Relaxed structures: InGa2AlAs4

Superlattices of InGa2AlAs4 and InGa2AlP4 were built with (001) interfaces. Each has n planes of As and then n of P, and n was varied. Indices refer to the conventional cell of the ordered crystal (Pm). On the hexagonal axes of the simpler crystal in which Al and In aren't told apart, (001) is of the type {0001}. Each stands free: its atoms and lattice relaxed, so the two kinds of layer share one in-plane lattice. The two pure crystals are given unstrained, in the same structure.

InGa2AlAs2P2 (Pm), 1 + 1 superlattice, relaxed in PBEsol (VASP):
{"group": "Pm", "cell": {"a": 6.923, "b": 4.0, "c": 6.957, "beta": 109.31}, "sites": [["Al", "1b", 0.5044, 0.5, 0.0092], ["As", "1a", 0.6085, 0, 0.8688], ["As", "1b", 0.1359, 0.5, 0.8628], ["Ga", "1a", 0.4973, 0, 0.4933], ["Ga", "1b", 0.9979, 0.5, 0.493], ["In", "1a", 0.0011, 0, 0.0075], ["P", "1a", 0.1296, 0, 0.3896], ["P", "1b", 0.6253, 0.5, 0.3758]]}

InGa2AlAs2P2 (Pm), 2 + 2 superlattice, relaxed in PBEsol (VASP):
{"group": "Pm", "cell": {"a": 6.93, "b": 4.003, "c": 13.312, "beta": 100.02}, "sites": [["Al", "1b", 0.0006, 0.5, 0.4999], ["Al", "1b", 0.5011, 0.5, 0.9996], ["As", "1a", 0.6759, 0, 0.0691], ["As", "1a", 0.9335, 0, 0.8019], ["As", "1b", 0.2051, 0.5, 0.0719], ["As", "1b", 0.4357, 0.5, 0.8087], ["Ga", "1a", 0.2469, 0, 0.7421], ["Ga", "1a", 0.7526, 0, 0.2572], ["Ga", "1b", 0.2526, 0.5, 0.2573], ["Ga", "1b", 0.747, 0.5, 0.7426], ["In", "1a", 0.4994, 0, 0.5004], ["In", "1a", 0.9985, 0, 0.9991], ["P", "1a", 0.1731, 0, 0.5611], ["P", "1a", 0.4362, 0, 0.3087], ["P", "1b", 0.7026, 0.5, 0.5641], ["P", "1b", 0.939, 0.5, 0.3161]]}

InGa2AlAs2P2 (Pm), 3 + 3 superlattice, relaxed in PBEsol (VASP):
{"group": "Pm", "cell": {"a": 6.928, "b": 4.006, "c": 19.67, "beta": 90.06}, "sites": [["Al", "1b", 0.1682, 0.5, 0.6587], ["Al", "1b", 0.5011, 0.5, 0.0024], ["Al", "1b", 0.8341, 0.5, 0.3356], ["As", "1a", 0.3189, 0, 0.7056], ["As", "1a", 0.653, 0, 0.0485], ["As", "1a", 0.9998, 0, 0.8701], ["As", "1b", 0.181, 0.5, 0.0505], ["As", "1b", 0.4994, 0.5, 0.8751], ["As", "1b", 0.8488, 0.5, 0.7078], ["Ga", "1a", 0.3336, 0, 0.8306], ["Ga", "1a", 0.6663, 0, 0.1739], ["Ga", "1a", 0.999, 0, 0.4971], ["Ga", "1b", 0.1661, 0.5, 0.1739], ["Ga", "1b", 0.5009, 0.5, 0.4974], ["Ga", "1b", 0.8322, 0.5, 0.8311], ["In", "1a", 0.3328, 0, 0.3359], ["In", "1a", 0.6657, 0, 0.6596], ["In", "1a", 0.9991, 0, 0.0016], ["P", "1a", 0.3328, 0, 0.2082], ["P", "1a", 0.6664, 0, 0.5322], ["P", "1a", 0.9862, 0, 0.3764], ["P", "1b", 0.1668, 0.5, 0.5364], ["P", "1b", 0.5147, 0.5, 0.3783], ["P", "1b", 0.8331, 0.5, 0.2131]]}

InGa2AlP4 (Pm), relaxed in PBEsol (VASP):
{"group": "Pm", "cell": {"a": 6.798, "b": 3.927, "c": 6.815, "beta": 109.38}, "sites": [["Al", "1b", 0.499, 0.5, 0.9995], ["Ga", "1a", 0.5, 0, 0.4995], ["Ga", "1b", 0.0002, 0.5, 0.5001], ["In", "1a", 0.0008, 0, 0.9994], ["P", "1a", 0.391, 0, 0.1305], ["P", "1a", 0.8702, 0, 0.61], ["P", "1b", 0.3749, 0.5, 0.6245], ["P", "1b", 0.864, 0.5, 0.1365]]}
